Computed properties of Rb3ClBr2 (P-3m1)

This crystal was built from Cs3ClBr2 (P-3m1) by replacing Cs by Rb.

HSE06: hybrid DFT (VASP), gave the structure
r2SCAN: meta-GGA DFT (VASP), relaxed for itself
MACE-MPA-0: machine-learned potential, relaxed for itself
rSCAN: meta-GGA DFT (VASP), relaxed for itself

Computing times, on virtual CPUs of a shared AMD EPYC server
Method | k-points | One run
HSE06 (VASP) | 5×5×2 | 5 min on 6 CPUs
r2SCAN (VASP) | 6×6×2 | 97 s on 1 CPU
rSCAN (VASP) | 6×6×2 | 2.7 min on 1 CPU
DD-r2SCANH (VASP) | 3×3×1 | 58 s on 1 CPU
MACE-MPA-0 | n/a | under 1 s on 1 CPU
One run is the wall time to compute the 6-atom cell from scratch, at fixed geometry with those k-points, plus any analysis of its bands, orbitals and charges, which differs between methods. One run of DD-r2SCANH (VASP) leaves out the run for its permittivity. Semilocal runs correct the energies, forces and stresses of HSE06 (VASP) for a coarse k-mesh, and a single run's time leaves them out.

The formation energy's elemental references include the Br2 molecule.

{"space_group": "P-3m1 (No. 164)", "abc_angstrom": [4.855, 4.855, 11.902], "angles": [90, 90, 120], "sites": [["Cl", "1b", 0, 0, 0.5], ["Br", "2d", 0.6667, 0.3333, 0.1717], ["Rb", "1a", 0, 0, 0], ["Rb", "2d", 0.3333, 0.6667, 0.3433]]}

Property | HSE06 | r2SCAN | MACE-MPA-0 | rSCAN
Band gap (eV) | 5.51 | 4.97 | n/a | 4.91
Formation energy (eV/atom) | −1.971 | −2.126 | −1.939 | −2.084
Volume per atom (Å³) | 40.50 | 39.65 | 40.74 | 39.51
Bulk modulus (GPa) | n/a | n/a | 12 | n/a
Harmonic-mean electron mass (m_e) | n/a | 0.400 | n/a | 0.396
Harmonic-mean hole mass (m_e) | n/a | 1.99 | n/a | 1.93
Shear modulus (GPa) | n/a | n/a | 7 | n/a

In HSE06 the gap is direct; the valence edge is mainly Br p; the conduction edge is mainly Rb s and Br s. The hybrid DD-r2SCANH in the program VASP disagrees on the band gap, giving 7.53 eV.

At 0 K, PBEsol in the program VASP finds no imaginary vibration at the zone centre.